Crystal record: LaGaCO (R-3m)

LaGaCO was modelled from ScAlCO (R-3m) by replacing Al by Ga, then replacing Sc by La.

Structure relaxed by HSE06 in our DFT code. Also run on that structure: r2SCAN-L (VASP). Relaxed separately: r2SCAN (our DFT code) and the machine-learned potential SevenNet-l3i5+D3(BJ).

Computing times, on virtual CPUs of a shared Intel Xeon server
Method | k-points | One run
HSE06 (our DFT code) | 5×5×5 | 1.8 min on 2 CPUs
r2SCAN (our DFT code) | 8×8×8 | 2.5 min on 1 CPU
r2SCAN (our DFT code, second run) | 8×8×8 | 6.7 min on 2 CPUs
r2SCAN-L (VASP) | 8×8×8 | not given
DD-RSH-CAM (our DFT code) | 5×5×5 | 2.4 min on 2 CPUs
SevenNet-l3i5+D3(BJ) | n/a | under 1 s on 1 CPU
One run is the wall time to compute the 8-atom cell from scratch, at fixed geometry with those k-points, plus any analysis of its bands, orbitals and charges, which differs between methods. One run of DD-RSH-CAM (our DFT code) leaves out the run for its permittivity. Semilocal runs correct the energies, forces and stresses of HSE06 (our DFT code) for a coarse k-mesh, and a single run's time leaves them out.

The formation energy's elemental references include diamond-cubic C. r2SCAN-L is an orbital-free form of r2SCAN, which takes the density's Laplacian in place of the kinetic energy density. r2SCAN-L typically makes a semiconductor's gap 0.8 eV too narrow. The HSE06 k-mesh is coarse, which can put its gap about 0.05 eV off.

The crystal is trigonal (R-3m). Its primitive cell in POSCAR format:
LaGaCO
1.0
-3.6765 0 0
1.8382 -3.1839 0
1.8382 1.0613 10.6376
C O Ga La
2 2 2 2
Direct
0.2291 0.1145 0.3436
0.7709 0.8855 0.6564
0.5982 0.2991 0.8974
0.4018 0.7009 0.1026
0.4794 0.2397 0.719
0.5206 0.7603 0.281
0 0 0
0 0.5 0.5

Ga has 3 C at 2.22 and 1 O at 1.90 Å.

At 0 K, HSE06 finds no imaginary vibration at the zone centre, though SevenNet-l3i5+D3(BJ) finds it unstable, with imaginary vibration in a supercell of 32 atoms (down to 50i cm⁻¹).

Property | Method and value
Band gap (eV) | HSE06 gives 1.67, r2SCAN gives 1.27, r2SCAN-L gives 1.22
Formation energy (eV/atom) | HSE06 gives −1.240, r2SCAN gives −1.345, SevenNet-l3i5+D3(BJ) gives −1.252
Volume per atom (Å³) | HSE06 gives 15.57, r2SCAN gives 15.67, SevenNet-l3i5+D3(BJ) gives 15.43
Bulk modulus (GPa) | SevenNet-l3i5+D3(BJ) gives 134
Harmonic-mean electron mass (m_e) | r2SCAN gives 0.525
Harmonic-mean hole mass (m_e) | r2SCAN gives 0.97
Shear modulus (GPa) | SevenNet-l3i5+D3(BJ) gives 60

In HSE06 the gap is nearly direct.